Computed properties of RhSbSe4 (C2/m)

The starting structure is a calculated one from the Alexandria database (agm005796250).

Method
HSE06+D3: hybrid DFT (VASP), gave the structure
r2SCAN+D3(BJ): meta-GGA DFT (our DFT code), relaxed for itself
PET-MAD-S 1.6+D3(BJ): machine-learned potential, relaxed for itself

Computing times, on virtual CPUs of a shared Intel Xeon server
Method | k-points | One run
HSE06+D3 (VASP) | 3×3×2 | not given
r2SCAN+D3(BJ) (our DFT code) | 7×7×4 | 94 s on 1 CPU
r2SCAN (our DFT code) | 7×7×4 | 93 s on 1 CPU
HISS+SOC (our DFT code) | 4×4×2 | 12 min on 2 CPUs
PET-MAD-S 1.6+D3(BJ) | n/a | under 1 s on 1 CPU
PBEsol+DMFT (w2dynamics) | 10×10×6 | not given
One run is the wall time to compute the 6-atom cell from scratch, at fixed geometry with those k-points, plus any analysis of its bands, orbitals and charges, which differs between methods. Semilocal runs correct the energies, forces and stresses of HSE06+D3 (VASP) for a coarse k-mesh, and a single run's time leaves them out. DMFT's k-points and times are for primitive cells, which can have fewer atoms, and one run covers its bands and all the iterations of its loop.

Spin-orbit coupling is left out of the properties listed below, though the crystal holds Sb. HSE06+D3 (VASP): In tests on layered crystals, this functional mostly had a layer's own lattice within 1%, but put the layers 2 to 3% too far apart. The HSE06+D3 k-mesh is coarse, which can put its gap about 0.1 eV off.

Structure
data_RhSbSe4
_symmetry_space_group_name_H-M 'C2/m'
_symmetry_Int_Tables_number 12
_cell_length_a 12.095
_cell_length_b 3.713
_cell_length_c 6.4
_cell_angle_alpha 90
_cell_angle_beta 100.5
_cell_angle_gamma 90
loop_
_atom_site_label
_atom_site_fract_x
_atom_site_fract_y
_atom_site_fract_z
Se1 0.125 0 0.3526
Se2 0.3865 0 0.1118
Rh1 0 0 0
Sb1 0 0.5 0.5

Properties
Property | HSE06+D3 | r2SCAN+D3(BJ) | PET-MAD-S 1.6+D3(BJ)
Band gap (eV) | 0.86 | 0.44 | n/a
Formation energy (eV/atom) | n/a | −0.408 | −0.383
Volume per atom (Å³) | 23.55 | 23.49 | 23.30
Bulk modulus (GPa) | n/a | n/a | 42
Harmonic-mean electron mass (m_e) | n/a | 1.587 | n/a

In HSE06+D3 the valence edge is mainly Se p. rVV10 in our DFT code disagrees on the band gap, giving 0.00 eV. N12 in the program VASP disagrees on the harmonic-mean electron mass, giving 2.216 m_e. Dynamical mean-field theory (PBEsol+DMFT in w2dynamics; U = 4.5 eV and J = 0.67 eV on Rh d; a static U of 2 eV on Sb p and 3 eV on Se p) describes the paramagnet at 600 K. Such results depend on U and J, and a gap is typically 0.6 eV off. The paramagnet is an insulator, whose states are 17% Rh d just below the gap and 16% just above. It has a gap of about 0.7 eV and no large unscreened d moment.

Stability
At 0 K, rVV10 in our DFT code finds no imaginary vibration at the zone centre.